Relaxed structures: Si2GeSn

In Si2GeSn, a fraction x of the Ge atoms was replaced by C. Every composition used one cell of 8 atoms with 2 of these sites, and the atoms and the lattice relaxed.

Si2GeSn (P2/m), relaxed in rSCAN (VASP):
{"group": "P2/m", "cell": {"a": 7.077, "b": 4.078, "c": 7.124, "beta": 109.46}, "sites": [["Ge", "2m", 0.3192, 0, 0.9223], ["Si", "2m", 0.1886, 0, 0.5593], ["Si", "2n", 0.3195, 0.5, 0.4545], ["Sn", "2n", 0.202, 0.5, 0.0719]]}

Si2GeSn (P2/m), relaxed in MS-B86bl (VASP):
{"group": "P2/m", "cell": {"a": 7.079, "b": 4.088, "c": 7.148, "beta": 109.45}, "sites": [["Ge", "2m", 0.3195, 0, 0.9206], ["Si", "2m", 0.1884, 0, 0.5582], ["Si", "2n", 0.3191, 0.5, 0.4533], ["Sn", "2n", 0.2021, 0.5, 0.0708]]}

Si4GeCSn2 (Pm), relaxed in r2SCAN (VASP):
{"group": "Pm", "cell": {"a": 6.744, "b": 3.881, "c": 6.835, "beta": 110.29}, "sites": [["C", "1a", 0.9153, 0, 0.316], ["Ge", "1a", 0.0574, 0, 0.6351], ["Si", "1a", 0.4402, 0, 0.8132], ["Si", "1a", 0.6019, 0, 0.2074], ["Si", "1b", 0.461, 0.5, 0.3232], ["Si", "1b", 0.5441, 0.5, 0.6823], ["Sn", "1b", 0.0465, 0.5, 0.2221], ["Sn", "1b", 0.9336, 0.5, 0.8008]]}

Si4GeCSn2 (Pm), relaxed in PBEsol (GPAW):
{"group": "Pm", "cell": {"a": 6.725, "b": 3.861, "c": 6.827, "beta": 110.22}, "sites": [["C", "1a", 0.9152, 0, 0.3141], ["Ge", "1a", 0.0572, 0, 0.6326], ["Si", "1a", 0.4402, 0, 0.8152], ["Si", "1a", 0.6023, 0, 0.2066], ["Si", "1b", 0.4606, 0.5, 0.3224], ["Si", "1b", 0.5438, 0.5, 0.6821], ["Sn", "1b", 0.0462, 0.5, 0.224], ["Sn", "1b", 0.9346, 0.5, 0.803]]}

Si4GeCSn2 (Pm), relaxed in rSCAN (VASP):
{"group": "Pm", "cell": {"a": 6.75, "b": 3.881, "c": 6.838, "beta": 110.27}, "sites": [["C", "1a", 0.9149, 0, 0.3155], ["Ge", "1a", 0.0575, 0, 0.6352], ["Si", "1a", 0.4404, 0, 0.8132], ["Si", "1a", 0.6023, 0, 0.2076], ["Si", "1b", 0.4614, 0.5, 0.3234], ["Si", "1b", 0.5436, 0.5, 0.682], ["Sn", "1b", 0.0462, 0.5, 0.222], ["Sn", "1b", 0.9336, 0.5, 0.8011]]}

Si4GeCSn2 (Pm), relaxed in MS-B86bl (VASP):
{"group": "Pm", "cell": {"a": 6.763, "b": 3.891, "c": 6.86, "beta": 110.52}, "sites": [["C", "1a", 0.9102, 0, 0.3131], ["Ge", "1a", 0.0569, 0, 0.6297], ["Si", "1a", 0.4405, 0, 0.812], ["Si", "1a", 0.5967, 0, 0.2055], ["Si", "1b", 0.4611, 0.5, 0.3257], ["Si", "1b", 0.5489, 0.5, 0.6853], ["Sn", "1b", 0.0454, 0.5, 0.2248], ["Sn", "1b", 0.9404, 0.5, 0.8039]]}

Si2CSn (P2/m), relaxed in PBEsol (GPAW):
{"group": "P2/m", "cell": {"a": 6.261, "b": 3.732, "c": 6.576, "beta": 107.33}, "sites": [["C", "2m", 0.3782, 0, 0.4426], ["Si", "2m", 0.1842, 0, 0.6134], ["Si", "2n", 0.1866, 0.5, 0.8242], ["Sn", "2n", 0.2557, 0.5, 0.2393]]}

Si2CSn (P2/m), relaxed in MS-B86bl (VASP):
{"group": "P2/m", "cell": {"a": 6.319, "b": 3.772, "c": 6.581, "beta": 107.26}, "sites": [["C", "2m", 0.3778, 0, 0.443], ["Si", "2m", 0.1837, 0, 0.613], ["Si", "2n", 0.1817, 0.5, 0.8202], ["Sn", "2n", 0.256, 0.5, 0.2379]]}
